Relaxed structures: ZrTi3Si4

Biaxial strain was applied to ZrTi3Si4 in the (001) plane. Positive strain is tensile. Indices refer to the conventional cell of the ordered crystal (Pm). The atoms and the rest of the lattice relaxed, so that the only stress is the imposed one.

ZrTi3Si4 (Pm), -1% biaxial strain in the (001) plane, relaxed in PBE (VASP):
{"group": "Pm", "cell": {"a": 5.048, "b": 3.65, "c": 6.732, "beta": 90.59}, "sites": [["Si", "1a", 0.1437, 0, 0.538], ["Si", "1a", 0.3495, 0, 0.0478], ["Si", "1b", 0.6455, 0.5, 0.9693], ["Si", "1b", 0.8603, 0.5, 0.4446], ["Ti", "1a", 0.8728, 0, 0.1772], ["Ti", "1b", 0.1262, 0.5, 0.8235], ["Ti", "1b", 0.3721, 0.5, 0.3212], ["Zr", "1a", 0.6299, 0, 0.6783]]}

ZrTi3Si4 (Pm), -2% biaxial strain in the (001) plane, relaxed in PBE (VASP):
{"group": "Pm", "cell": {"a": 4.997, "b": 3.613, "c": 6.795, "beta": 90.56}, "sites": [["Si", "1a", 0.1449, 0, 0.5372], ["Si", "1a", 0.3483, 0, 0.0472], ["Si", "1b", 0.6469, 0.5, 0.9697], ["Si", "1b", 0.8588, 0.5, 0.4451], ["Ti", "1a", 0.8724, 0, 0.179], ["Ti", "1b", 0.1264, 0.5, 0.822], ["Ti", "1b", 0.3722, 0.5, 0.3196], ["Zr", "1a", 0.6301, 0, 0.6802]]}

ZrTi3Si4 (Pm), -3% biaxial strain in the (001) plane, relaxed in PBE (VASP):
{"group": "Pm", "cell": {"a": 4.946, "b": 3.576, "c": 6.863, "beta": 90.53}, "sites": [["Si", "1a", 0.1463, 0, 0.5362], ["Si", "1a", 0.3469, 0, 0.0465], ["Si", "1b", 0.6485, 0.5, 0.9703], ["Si", "1b", 0.8572, 0.5, 0.4457], ["Ti", "1a", 0.8719, 0, 0.181], ["Ti", "1b", 0.1267, 0.5, 0.8203], ["Ti", "1b", 0.3721, 0.5, 0.3177], ["Zr", "1a", 0.6305, 0, 0.6823]]}

ZrTi3Si4 (Pm), -3% biaxial strain in the (001) plane, other dimensions held, relaxed in PBE (VASP):
{"group": "Pm", "cell": {"a": 4.946, "b": 3.576, "c": 6.672, "beta": 90.6}, "sites": [["Si", "1a", 0.1449, 0, 0.5372], ["Si", "1a", 0.3482, 0, 0.0474], ["Si", "1b", 0.6466, 0.5, 0.9701], ["Si", "1b", 0.8592, 0.5, 0.4447], ["Ti", "1a", 0.8726, 0, 0.1783], ["Ti", "1b", 0.1262, 0.5, 0.8224], ["Ti", "1b", 0.372, 0.5, 0.3203], ["Zr", "1a", 0.6303, 0, 0.6796]]}
